Magnetic moments of Ag3CrO3 (P42/mnm)

The starting structure is that of Li3CuO3 (P42/mnm), with Cu replaced by Cr, and Li replaced by Ag.

VASP relaxed the atoms and the lattice in PBE+U, with PBE PAW potentials (O, Cr_pv, Ag), a 520 eV cutoff, Gaussian smearing of 0.05 eV, U = 3.7 eV on Cr d and 3×3×5 k-points along the computed cell's own vectors. r2SCAN was run once at that geometry, with no U, from the same starting spins. Its potential for Cr has the 3p shell in the core. The spins are collinear and spin–orbit coupling is left out, so no moment has an orbital part. An atom's moment is the part within a sphere round it, so the atoms' moments needn't add up to the cell's. In a test, such moments on V to Ni lay typically 0.2 to 0.4 μB from measured ordered moments. In a test, a search of spin orders like the one below ended with antiparallel spins for three in four known antiferromagnets, and with parallel ones for seven in eight ferromagnets.

Computing times, on virtual CPUs of a shared server
Method | k-points | Work | Runs | Total CPU time
PBE+U (VASP) | 3×3×5 | 1 cell of 28 atoms, relaxed | 7 | 6.3 h
r2SCAN (VASP) | 3×3×5 | 1 cell of 28 atoms, fixed geometry | 1 | 79 min
A total includes any relaxation, mostly from another method's geometry, and further runs for band edges, spin states, other properties or references, whose cells and meshes can differ.

In a metal, r2SCAN tends to overstate moments. The PBE+U formation energy is against the pure elements, each relaxed by the same method but with no U on Cr. It includes the fitted corrections of Wang et al. (2021) that the Materials Project uses: −0.687 eV for each O and −1.999 eV for each Cr. In a test on known compounds, such values lay typically 0.05 eV per atom from measured enthalpies, and over 0.18 in one case of ten. It doesn't show whether the crystal is stable against other compounds.

Net spin moment of the 28-atom cell: PBE+U gives 11.20 μB, r2SCAN gives 11.20 μB
Formation energy: PBE+U gives −0.769 eV/atom
Volume: PBE+U gives 14.37 Å³ per atom

In PBE+U the state given has parallel spins, and no gap or one of under 0.1 eV. Its spins started with sizes of 4 μB on Cr. The crystal was first relaxed from a start with parallel spins, and two other patterns of signs were then tried at that geometry. The first state is the one given. The nearest other had antiparallel spins that cancel, and lay 6 meV per atom of Cr above it. So small a difference leaves the true order open. The relaxation kept the symmetry of the atoms and their starting spins. Any distortions of under 0.02 Å were then averaged out.

The crystal is tetragonal, P42/mnm (No. 136), with a = 9.599 Å, c = 4.365 Å. These and the sites are of the conventional cell, and the computed one has 28 atoms.

Element | Site | Position | Spin moment in PBE+U (μB) | Spin moment in r2SCAN (μB)
O | 4g | 0.4078, 0.5922, 0 | −0.07 | −0.06
O | 8i | 0.1908, 0.4063, 0 | −0.09 | −0.08
Cr | 4f | 0.3849, 0.3849, 0 | 2.92 | 2.85
Ag | 4f | 0.1243, 0.1243, 0 | 0.01 | 0.01
Ag | 8i | 0.1109, 0.6589, 0 | 0.00 | 0.01